Relaxed structures: Rh3Ga4

In Rh3Ga4, one Rh atom in 12 (14-fold site) was replaced by Ir or Au. All runs used one cell of 28 atoms, in which the atoms and the lattice relaxed.

Rh3Ga4 (R-3m), relaxed in r2SCAN:
{"group": "R-3m", "cell": {"a": 4.204, "c": 20.305}, "sites": [["Ga", "6c", 0, 0, 0.1298], ["Ga", "6c", 0, 0, 0.3821], ["Rh", "3a", 0, 0, 0], ["Rh", "6c", 0, 0, 0.2531]]}

Rh3Ga4 (R-3m), relaxed in PBEsol:
{"group": "R-3m", "cell": {"a": 4.193, "c": 20.223}, "sites": [["Ga", "6c", 0, 0, 0.1298], ["Ga", "6c", 0, 0, 0.3823], ["Rh", "3a", 0, 0, 0], ["Rh", "6c", 0, 0, 0.2534]]}

Rh3Ga4 (R-3m), relaxed in r2SCAN+SOC:
{"group": "R-3m", "cell": {"a": 4.204, "c": 20.306}, "sites": [["Ga", "6c", 0, 0, 0.1298], ["Ga", "6c", 0, 0, 0.3821], ["Rh", "3a", 0, 0, 0], ["Rh", "6c", 0, 0, 0.2531]]}

Rh3Ga4 (R-3m), relaxed in HSE06:
{"group": "R-3m", "cell": {"a": 4.203, "c": 20.285}, "sites": [["Ga", "6c", 0, 0, 0.1297], ["Ga", "6c", 0, 0, 0.382], ["Rh", "3a", 0, 0, 0], ["Rh", "6c", 0, 0, 0.2534]]}

Rh3Ga4 (R-3m), relaxed in HISS:
{"group": "R-3m", "cell": {"a": 4.184, "c": 20.183}, "sites": [["Ga", "6c", 0, 0, 0.1296], ["Ga", "6c", 0, 0, 0.382], ["Rh", "3a", 0, 0, 0], ["Rh", "6c", 0, 0, 0.2535]]}

Ir substituting for Rh (14-fold site) in Rh3Ga4 (R-3m), 1 in 12, relaxed in r2SCAN:
{"group": "R-3m", "cell": {"a": 8.414, "c": 20.307}, "sites": [["Ga", "6c", 0, 0, 0.13], ["Ga", "6c", 0, 0, 0.3825], ["Ga", "18h", 0.0008, 0.5004, 0.3821], ["Ga", "18h", 0.0019, 0.5009, 0.1298], ["Ir", "3a", 0, 0, 0], ["Rh", "6c", 0, 0, 0.2528], ["Rh", "9e", 0, 0.5, 0], ["Rh", "18h", 0.0002, 0.5001, 0.7469]]}

Ir substituting for Rh (14-fold site) in Rh3Ga4 (R-3m), 1 in 12, relaxed in PBEsol:
{"group": "R-3m", "cell": {"a": 8.394, "c": 20.228}, "sites": [["Ga", "6c", 0, 0, 0.1301], ["Ga", "6c", 0, 0, 0.3826], ["Ga", "18h", 0.001, 0.5005, 0.3823], ["Ga", "18h", 0.0017, 0.5008, 0.1298], ["Ir", "3a", 0, 0, 0], ["Rh", "6c", 0, 0, 0.2531], ["Rh", "9e", 0, 0.5, 0], ["Rh", "18h", 0.0003, 0.5001, 0.7466]]}

Ir substituting for Rh (14-fold site) in Rh3Ga4 (R-3m), 1 in 12, relaxed in r2SCAN+SOC:
{"group": "R-3m", "cell": {"a": 8.415, "c": 20.306}, "sites": [["Ga", "6c", 0, 0, 0.13], ["Ga", "6c", 0, 0, 0.3825], ["Ga", "18h", 0.001, 0.5005, 0.3821], ["Ga", "18h", 0.0019, 0.501, 0.1298], ["Ir", "3a", 0, 0, 0], ["Rh", "6c", 0, 0, 0.2528], ["Rh", "9e", 0, 0.5, 0], ["Rh", "18h", 0.0003, 0.5002, 0.7469]]}

Ir substituting for Rh (14-fold site) in Rh3Ga4 (R-3m), 1 in 12, relaxed in HSE06:
{"group": "R-3m", "cell": {"a": 8.412, "c": 20.287}, "sites": [["Ga", "6c", 0, 0, 0.1298], ["Ga", "6c", 0, 0, 0.3824], ["Ga", "18h", 0.0009, 0.5005, 0.3819], ["Ga", "18h", 0.0023, 0.5011, 0.1297], ["Ir", "3a", 0, 0, 0], ["Rh", "6c", 0, 0, 0.253], ["Rh", "9e", 0, 0.5, 0], ["Rh", "18h", 0.0003, 0.5002, 0.7466]]}

Ir substituting for Rh (14-fold site) in Rh3Ga4 (R-3m), 1 in 12, relaxed in HISS:
{"group": "R-3m", "cell": {"a": 8.372, "c": 20.189}, "sites": [["Ga", "6c", 0, 0, 0.1296], ["Ga", "6c", 0, 0, 0.3825], ["Ga", "18h", 0.0009, 0.5004, 0.3819], ["Ga", "18h", 0.0026, 0.5013, 0.1296], ["Ir", "3a", 0, 0, 0], ["Rh", "6c", 0, 0, 0.253], ["Rh", "9e", 0, 0.5, 0], ["Rh", "18h", 0.0005, 0.5002, 0.7465]]}

Au substituting for Rh (14-fold site) in Rh3Ga4 (R-3m), 1 in 12, relaxed in r2SCAN:
{"group": "R-3m", "cell": {"a": 8.435, "c": 20.401}, "sites": [["Au", "3a", 0, 0, 0], ["Ga", "6c", 0, 0, 0.1339], ["Ga", "6c", 0, 0, 0.3822], ["Ga", "18h", 0.0019, 0.5009, 0.1303], ["Ga", "18h", 0.0085, 0.5042, 0.3847], ["Rh", "6c", 0, 0, 0.254], ["Rh", "9e", 0, 0.5, 0], ["Rh", "18h", 0.0037, 0.5018, 0.7459]]}

Au substituting for Rh (14-fold site) in Rh3Ga4 (R-3m), 1 in 12, relaxed in PBEsol:
{"group": "R-3m", "cell": {"a": 8.414, "c": 20.311}, "sites": [["Au", "3a", 0, 0, 0], ["Ga", "6c", 0, 0, 0.1339], ["Ga", "6c", 0, 0, 0.3826], ["Ga", "18h", 0.0018, 0.5009, 0.1303], ["Ga", "18h", 0.0081, 0.504, 0.3848], ["Rh", "6c", 0, 0, 0.2544], ["Rh", "9e", 0, 0.5, 0], ["Rh", "18h", 0.0037, 0.5018, 0.7456]]}

Au substituting for Rh (14-fold site) in Rh3Ga4 (R-3m), 1 in 12, relaxed in r2SCAN+SOC:
{"group": "R-3m", "cell": {"a": 8.434, "c": 20.399}, "sites": [["Au", "3a", 0, 0, 0], ["Ga", "6c", 0, 0, 0.1339], ["Ga", "6c", 0, 0, 0.3823], ["Ga", "18h", 0.0019, 0.501, 0.1303], ["Ga", "18h", 0.0083, 0.5042, 0.3846], ["Rh", "6c", 0, 0, 0.254], ["Rh", "9e", 0, 0.5, 0], ["Rh", "18h", 0.0038, 0.5019, 0.7458]]}

Au substituting for Rh (14-fold site) in Rh3Ga4 (R-3m), 1 in 12, relaxed in HSE06:
{"group": "R-3m", "cell": {"a": 8.432, "c": 20.388}, "sites": [["Au", "3a", 0, 0, 0], ["Ga", "6c", 0, 0, 0.1341], ["Ga", "6c", 0, 0, 0.382], ["Ga", "18h", 0.0021, 0.501, 0.1302], ["Ga", "18h", 0.0091, 0.5045, 0.3846], ["Rh", "6c", 0, 0, 0.2543], ["Rh", "9e", 0, 0.5, 0], ["Rh", "18h", 0.0041, 0.502, 0.7455]]}

Au substituting for Rh (14-fold site) in Rh3Ga4 (R-3m), 1 in 12, relaxed in HISS:
{"group": "R-3m", "cell": {"a": 8.394, "c": 20.28}, "sites": [["Au", "3a", 0, 0, 0], ["Ga", "6c", 0, 0, 0.1341], ["Ga", "6c", 0, 0, 0.382], ["Ga", "18h", 0.0021, 0.5011, 0.1302], ["Ga", "18h", 0.0092, 0.5046, 0.3847], ["Rh", "6c", 0, 0, 0.2544], ["Rh", "9e", 0, 0.5, 0], ["Rh", "18h", 0.0041, 0.502, 0.7454]]}
